Relaxed structures: YInSc2Al2N6

In YInSc2Al2N6, a fraction x of the Al atoms was replaced by Ga. Every composition used one cell of 24 atoms with 4 of these sites, and the atoms and the lattice relaxed.

YInSc2AlGaN6 (C2), relaxed in PBE (VASP):
{"group": "C2", "cell": {"a": 5.592, "b": 9.556, "c": 5.597, "beta": 111.03}, "sites": [["Al", "2a", 0, 0.6729, 0], ["Ga", "2b", 0, 0.1669, 0.5], ["In", "2a", 0, 0.0037, 0], ["N", "4c", 0.2356, 0.6764, 0.7619], ["N", "4c", 0.2456, 0.8142, 0.245], ["N", "4c", 0.249, 0.008, 0.7529], ["Sc", "2a", 0, 0.3284, 0], ["Sc", "2b", 0, 0.8314, 0.5], ["Y", "2b", 0, 0.4994, 0.5]]}

YInSc2Ga2N6 (C2), relaxed in PBE (VASP):
{"group": "C2", "cell": {"a": 5.628, "b": 9.605, "c": 5.624, "beta": 110.74}, "sites": [["Ga", "2a", 0, 0.6731, 0], ["Ga", "2b", 0, 0.1667, 0.5], ["In", "2a", 0, 0.0042, 0], ["N", "4c", 0.2466, 0.0044, 0.7516], ["N", "4c", 0.247, 0.8173, 0.2459], ["N", "4c", 0.2482, 0.1762, 0.2539], ["Sc", "2a", 0, 0.3283, 0], ["Sc", "2b", 0, 0.8315, 0.5], ["Y", "2b", 0, 0.5004, 0.5]]}
